Computed properties of InGa5P3Sb2As (Pm)

This crystal was modelled from InGa5P3As3 (Pm; itself made from GaAs by substitution) by replacing 66.7% of the As by Sb in an ordered pattern.

PBEsol: plane-wave DFT (VASP), gave the structure
HSE06@PBE: hybrid DFT (GPAW), at the PBEsol geometry
PET-OMat-S: machine-learned potential, relaxed for itself

Computing times, on virtual CPUs of a shared server
Method | k-points | One run
PBEsol (VASP) | 4×6×3 | not given
MS2 (GPAW) | 4×6×3 | 8.5 min on 4 CPUs
HSE06@PBE (GPAW) | 2×3×2 | 2.5 min on 2 CPUs
PET-OMat-S | n/a | under 1 s on 1 CPU
One run is the wall time to compute the 12-atom cell from scratch, at fixed geometry with those k-points, plus any analysis of its bands, orbitals and charges, which differs between methods.

The formation energy's elemental references include orthorhombic P.

The crystal is monoclinic (Pm). Its primitive cell in POSCAR format:
InGa5P3Sb2As
1.0
7.0729 0 0.0003
0 4.0792 0
-0.0186 0 9.9851
P Ga Sb As In
3 5 2 1 1
Direct
0.6515 0 0.4261
0.5071 0.5 0.744
0.8258 0.5 0.0786
0.9796 0 0.01
0.342 0 0.343
0.1906 0.5 0.6667
0.6492 0 0.6614
0.5173 0.5 0.9829
0.9979 0 0.7494
0.3366 0 0.081
0.1792 0.5 0.4208
0.8232 0.5 0.3361

In has 1 As at 2.65 and 3 P at 2.54 to 2.57 Å.

At 0 K, PET-OMat-S finds no imaginary vibration in a supercell of 24 atoms. Its PBEsol energy of mixing from InGa5P3As3 and InGa5P3Sb3 in the Pm structure is +3 meV/atom.

Method | Band gap (eV) | Formation energy (eV/atom) | Volume per atom (Å³) | Bulk modulus (GPa)
PBEsol | 0.22 | −0.229 | 24.01 | n/a
HSE06@PBE | 0.98 | n/a | n/a | n/a
PET-OMat-S | n/a | −0.252 | 25.14 | 57

The PBEsol gap is so narrow that the bands may be crossed or inverted.